Relaxed structures: TiSiNbGe3

One point defect at a time was put into TiSiNbGe3: Ge vacancy (next to 6 Ge, 2 Nb, 3 Si and 3 Ti); Ge vacancy (next to 3 Ge, 3 Nb, 2 Si and 2 Ti); Si-on-Nb antisite. The perfect cell has 36 atoms. Its lattice was held, and the atoms relaxed.

TiSiNbGe3 (C2), relaxed in PBEsol:
{"group": "C2", "cell": {"a": 4.935, "b": 8.503, "c": 5.017, "beta": 119.42}, "sites": [["Ge", "2a", 0, 0.1631, 0], ["Ge", "2a", 0, 0.8342, 0], ["Ge", "2b", 0, 0.9101, 0.5], ["Nb", "2a", 0, 0.5014, 0], ["Si", "2b", 0, 0.5917, 0.5], ["Ti", "2b", 0, 0.2495, 0.5]]}

TiSiNbGe3 (C2), relaxed in r2SCAN+D3(BJ)-ATM:
{"group": "C2", "cell": {"a": 4.944, "b": 8.554, "c": 5.017, "beta": 119.51}, "sites": [["Ge", "2a", 0, 0.1619, 0], ["Ge", "2a", 0, 0.8353, 0], ["Ge", "2b", 0, 0.9081, 0.5], ["Nb", "2a", 0, 0.5017, 0], ["Si", "2b", 0, 0.5939, 0.5], ["Ti", "2b", 0, 0.249, 0.5]]}

A neutral Ge vacancy (next to 6 Ge, 2 Nb, 3 Si and 3 Ti) in TiSiNbGe3 (C2), 36-atom cell, relaxed in r2SCAN:
35
Lattice="0 8.6019 0 7.4466 -4.301 -0.0002 2.4824 -4.301 -8.755" pbc="T T T"
Nb 4.946 -4.289 -8.742
Ge 7.459 -2.881 -8.726
Ge 2.5 -2.846 -8.733
Nb 7.457 0.046 -8.744
Ge 4.929 1.38 -8.738
Ge 4.834 -1.371 -8.575
Ti 8.634 -6.496 -6.589
Ge 6.203 -5.063 -6.56
Si 3.723 -3.442 -6.566
Ge 8.691 -0.762 -6.573
Si 6.04 0.631 -6.584
Ti 3.723 2.232 -6.566
Si 8.853 -3.67 -6.548
Ti 6.26 -2.196 -6.544
Ge 2.613 -1.371 -4.557
Nb 7.436 -4.255 -4.388
Ge 4.947 -2.846 -4.399
Ge 7.474 -1.421 -4.372
Ge 2.518 1.38 -4.395
Ge 7.435 1.42 -4.407
Ge 4.96 2.895 -4.35
Nb 2.501 4.313 -4.39
Nb 4.971 0.015 -4.321
Ge 1.3 -0.809 -2.263
Si 6.206 -3.509 -2.189
Ti 3.713 -2.164 -2.189
Ge 6.206 -0.762 -2.189
Si 3.723 0.787 -2.161
Ti 1.252 2.137 -2.189
Ti 6.206 2.118 -2.189
Si 1.241 5.088 -2.216
Ge 3.664 3.492 -2.115
Nb 7.44 0.015 -0.057
Ge 4.937 -1.421 -0.006
Ge 7.451 2.895 -0.028

A neutral Ge vacancy (next to 6 Ge, 2 Nb, 3 Si and 3 Ti) in TiSiNbGe3 (C2), 36-atom cell, relaxed in PBEsol:
35
Lattice="0 8.503 0 7.4022 -4.2515 0.0024 2.4646 -4.2515 -8.7384" pbc="T T T"
Nb 4.913 -4.241 -8.726
Ge 2.474 -2.813 -8.723
Ge 7.408 -2.838 -8.708
Nb 7.41 0.039 -8.725
Ge 4.9 1.378 -8.727
Ge 4.799 -1.361 -8.54
Ti 8.578 -6.42 -6.578
Si 3.699 -3.395 -6.553
Ge 8.639 -0.747 -6.557
Si 6.008 0.621 -6.571
Ti 3.699 2.199 -6.553
Ge 6.161 -4.999 -6.548
Si 8.793 -3.631 -6.534
Ti 6.222 -2.168 -6.526
Ge 2.599 -1.361 -4.567
Nb 7.39 -4.212 -4.379
Ge 4.924 -2.813 -4.383
Ge 7.427 -1.41 -4.358
Ge 2.498 1.378 -4.38
Ge 7.392 1.414 -4.396
Nb 2.485 4.262 -4.38
Nb 4.94 0.012 -4.319
Ge 4.926 2.853 -4.34
Ge 1.294 -0.783 -2.26
Si 6.168 -3.497 -2.183
Ti 3.689 -2.134 -2.189
Ge 6.168 -0.739 -2.183
Si 3.701 0.761 -2.157
Ti 1.244 2.118 -2.179
Ti 6.168 2.101 -2.183
Si 1.232 5.012 -2.211
Ge 3.639 3.469 -2.108
Ge 4.909 -1.41 -0.008
Nb 7.396 0.012 -0.047
Ge 0.008 7.104 -0.028

A neutral Ge vacancy (next to 3 Ge, 3 Nb, 2 Si and 2 Ti) in TiSiNbGe3 (C2), 36-atom cell, relaxed in r2SCAN:
35
Lattice="0 8.6019 0 7.4466 -4.301 -0.0002 2.4824 -4.301 -8.755" pbc="T T T"
Nb 9.866 -4.339 -8.75
Ge 2.484 -2.893 -8.748
Ti 8.691 -6.428 -6.585
Ge 6.16 -5.122 -6.582
Si 3.729 -3.493 -6.563
Si 8.656 -3.519 -6.568
Ti 6.205 -2.162 -6.579
Ge 8.712 -0.785 -6.588
Ge 3.766 -0.687 -6.595
Si 6.157 0.819 -6.65
Ti 3.732 2.141 -6.512
Nb 7.447 -4.31 -4.378
Ge 4.98 -2.9 -4.382
Ge 2.488 -1.435 -4.407
Ge 7.447 -1.415 -4.378
Nb 4.965 0.01 -4.36
Ge 2.467 1.401 -4.373
Ge 7.447 1.371 -4.378
Nb 2.482 4.311 -4.395
Ge 4.959 2.866 -4.348
Si 6.237 -3.519 -2.188
Ti 3.715 -2.16 -2.243
Ge 1.286 -0.821 -2.173
Ge 6.182 -0.785 -2.168
Si 3.718 0.808 -2.192
Ti 1.242 2.139 -2.176
Ti 6.202 2.174 -2.17
Ge 3.681 3.614 -2.16
Si 1.29 5.12 -2.106
Ge 4.795 -1.548 0.001
Nb 2.482 0.125 0
Ge 4.963 1.408 -0.007
Ge 2.482 2.993 0
Nb 5.028 4.263 -0.005
Ge 0.17 7.054 -0.001

A neutral Ge vacancy (next to 3 Ge, 3 Nb, 2 Si and 2 Ti) in TiSiNbGe3 (C2), 36-atom cell, relaxed in PBEsol:
35
Lattice="0 8.503 0 7.4022 -4.2515 0.0024 2.4646 -4.2515 -8.7384" pbc="T T T"
Ge 7.23 -5.785 -8.733
Nb 9.804 -4.29 -8.73
Ge 2.466 -2.854 -8.735
Ti 8.637 -6.355 -6.571
Ge 6.126 -5.037 -6.565
Si 3.702 -3.472 -6.551
Si 8.606 -3.494 -6.553
Ti 6.163 -2.13 -6.564
Ge 8.659 -0.759 -6.573
Ge 3.729 -0.678 -6.577
Si 6.115 0.795 -6.64
Ti 3.708 2.118 -6.508
Nb 7.401 -4.26 -4.367
Ge 4.945 -2.857 -4.37
Ge 2.468 -1.429 -4.395
Ge 7.401 -1.409 -4.367
Nb 4.934 0.006 -4.356
Ge 2.454 1.395 -4.367
Ge 7.401 1.364 -4.367
Nb 2.465 4.257 -4.38
Ge 4.931 2.822 -4.342
Si 6.196 -3.494 -2.181
Ti 3.692 -2.133 -2.229
Ge 1.274 -0.786 -2.172
Ge 6.143 -0.759 -2.161
Si 3.698 0.779 -2.186
Ti 1.236 2.121 -2.173
Ti 6.164 2.148 -2.164
Ge 3.671 3.574 -2.16
Si 1.284 5.047 -2.097
Nb 2.467 0.115 0.001
Ge 4.933 1.398 -0.002
Ge 2.467 2.968 0.001
Nb 4.998 4.213 -0.004
Ge 0.169 6.97 -0.003

A neutral Si-on-Nb antisite in TiSiNbGe3 (C2), 36-atom cell, relaxed in r2SCAN:
36
Lattice="0 8.6019 0 7.4466 -4.301 -0.0002 2.4824 -4.301 -8.755" pbc="T T T"
Nb 7.465 0.004 -8.752
Ge 7.531 -2.83 -8.741
Ge 2.513 2.857 -8.738
Ti 8.661 -6.485 -6.565
Ge 6.113 -5.044 -6.627
Si 3.765 -3.694 -6.606
Ti 6.182 -2.189 -6.594
Ge 3.691 -0.807 -6.552
Si 6.202 0.783 -6.566
Si 8.681 -3.551 -6.547
Ge 8.673 -0.817 -6.549
Ti 3.694 2.109 -6.524
Nb 7.447 -4.355 -4.378
Ge 4.957 -2.948 -4.398
Ge 2.46 -1.47 -4.39
Ge 7.447 -1.485 -4.378
Nb 4.973 -0.016 -4.387
Ge 2.49 1.353 -4.357
Ge 7.447 1.38 -4.378
Ge 4.987 2.831 -4.365
Nb 2.474 4.285 -4.368
Si 6.213 -3.551 -2.208
Ti 3.753 -2.192 -2.231
Ge 6.22 -0.817 -2.206
Ti 1.265 2.112 -2.161
Ti 6.232 2.117 -2.19
Ge 3.755 3.494 -2.203
Si 1.245 5.084 -2.189
Ge 1.334 -0.743 -2.128
Si 3.682 0.607 -2.149
Ge 7.363 -2.83 -0.014
Ge 4.934 -1.444 -0.017
Nb 7.428 0.004 -0.004
Si 2.482 0.707 0
Ge 2.482 3.157 0
Ge 2.482 5.784 0

A neutral Si-on-Nb antisite in TiSiNbGe3 (C2), 36-atom cell, relaxed in PBEsol:
36
Lattice="0 8.503 0 7.4022 -4.2515 0.0024 2.4646 -4.2515 -8.7384" pbc="T T T"
Ge 7.477 -2.796 -8.726
Nb 7.41 0.003 -8.734
Ge 2.486 2.827 -8.719
Ti 8.606 -6.397 -6.551
Ge 6.083 -4.974 -6.605
Si 3.712 -3.611 -6.571
Ti 6.148 -2.157 -6.57
Si 6.158 0.763 -6.556
Si 8.629 -3.522 -6.536
Ge 3.67 -0.789 -6.541
Ge 8.617 -0.785 -6.536
Ti 3.669 2.091 -6.518
Nb 7.401 -4.301 -4.367
Ge 4.926 -2.899 -4.381
Ge 2.446 -1.452 -4.373
Ge 7.401 -1.471 -4.367
Nb 4.943 -0.015 -4.38
Ge 2.473 1.353 -4.355
Ge 7.401 1.372 -4.367
Ge 4.954 2.799 -4.364
Nb 2.457 4.236 -4.357
Si 6.173 -3.522 -2.199
Ti 3.73 -2.16 -2.219
Ge 6.184 -0.785 -2.199
Si 3.687 0.64 -2.165
Ti 1.251 2.095 -2.167
Ti 6.196 2.106 -2.183
Ge 3.729 3.463 -2.196
Si 1.241 5.014 -2.181
Ge 1.316 -0.723 -2.132
Ge 7.325 -2.796 -0.009
Ge 4.914 -1.425 -0.018
Nb 7.391 0.003 0
Si 2.467 0.536 0.001
Ge 2.467 3.063 0.001
Ge 2.467 5.712 0.001

A neutral Si-on-Nb antisite in TiSiNbGe3 (C2), 36-atom cell, relaxed in r2SCAN+D3(BJ)-ATM:
36
Lattice="0 8.5539 0 7.4156 -4.2769 0.0007 2.4711 -4.2769 -8.7315" pbc="T T T"
Ge 7.496 -2.816 -8.719
Nb 7.433 0.004 -8.728
Ge 2.502 2.844 -8.714
Ge 6.086 -5.013 -6.611
Si 3.745 -3.669 -6.588
Ti 6.155 -2.175 -6.575
Ti 8.623 -6.446 -6.548
Si 8.643 -3.531 -6.529
Ge 3.676 -0.804 -6.534
Ge 8.636 -0.811 -6.531
Si 6.173 0.778 -6.549
Ti 3.677 2.097 -6.507
Nb 7.415 -4.332 -4.365
Ge 4.936 -2.931 -4.386
Ge 2.45 -1.462 -4.377
Ge 7.415 -1.477 -4.365
Nb 4.952 -0.017 -4.375
Ge 7.415 1.371 -4.365
Ge 4.965 2.815 -4.354
Nb 2.463 4.26 -4.356
Ge 2.479 1.346 -4.345
Si 6.187 -3.531 -2.201
Ti 3.738 -2.18 -2.224
Ge 6.194 -0.811 -2.199
Ti 1.26 2.102 -2.156
Ti 6.207 2.107 -2.183
Ge 3.739 3.473 -2.197
Si 1.242 5.055 -2.182
Ge 1.329 -0.736 -2.12
Si 3.67 0.608 -2.143
Ge 7.335 -2.816 -0.012
Ge 4.913 -1.433 -0.017
Nb 7.397 0.004 -0.002
Si 2.472 0.684 0
Ge 2.472 3.134 0
Ge 2.472 5.754 0
